Relaxed structures: HfZr3O8

In HfZr3O8, every Hf atom was replaced by Si, Ti or Nb. Each began in the structure of HfZr3O8, and the atoms and the lattice relaxed within its symmetry.

SiZr3O8 (Pmm2), unstable to distortion according to a learned potential, relaxed in PBE:
{"group": "Pmm2", "cell": {"a": 3.466, "b": 7.146, "c": 5.465}, "sites": [["O", "1a", 0, 0, 0.2876], ["O", "1a", 0, 0, 0.7696], ["O", "1b", 0, 0.5, 0.4014], ["O", "1b", 0, 0.5, 0.8913], ["O", "2h", 0.5, 0.2347, 0.1768], ["O", "2h", 0.5, 0.2843, 0.6579], ["Si", "1d", 0.5, 0.5, 0.5252], ["Zr", "1c", 0.5, 0, 0.4754], ["Zr", "2g", 0, 0.2428, 0.9901]]}

TiZr3O8 (Pmm2), unstable to distortion according to a learned potential, relaxed in PBE:
{"group": "Pmm2", "cell": {"a": 3.567, "b": 7.15, "c": 5.314}, "sites": [["O", "1a", 0, 0, 0.298], ["O", "1a", 0, 0, 0.7936], ["O", "1b", 0, 0.5, 0.3515], ["O", "1b", 0, 0.5, 0.8348], ["O", "2h", 0.5, 0.2482, 0.1865], ["O", "2h", 0.5, 0.2622, 0.6755], ["Ti", "1d", 0.5, 0.5, 0.5096], ["Zr", "1c", 0.5, 0, 0.4905], ["Zr", "2g", 0, 0.2487, 0.9989]]}

TiZr3O8 (Pmm2), held on the lattice of HfZr3O8, relaxed in PBE:
{"group": "Pmm2", "cell": {"a": 3.617, "b": 7.233, "c": 5.278}, "sites": [["O", "1a", 0, 0, 0.2994], ["O", "1a", 0, 0, 0.7938], ["O", "1b", 0, 0.5, 0.3525], ["O", "1b", 0, 0.5, 0.8386], ["O", "2h", 0.5, 0.2443, 0.1842], ["O", "2h", 0.5, 0.2632, 0.6745], ["Ti", "1d", 0.5, 0.5, 0.5109], ["Zr", "1c", 0.5, 0, 0.4888], ["Zr", "2g", 0, 0.2483, 0.9992]]}
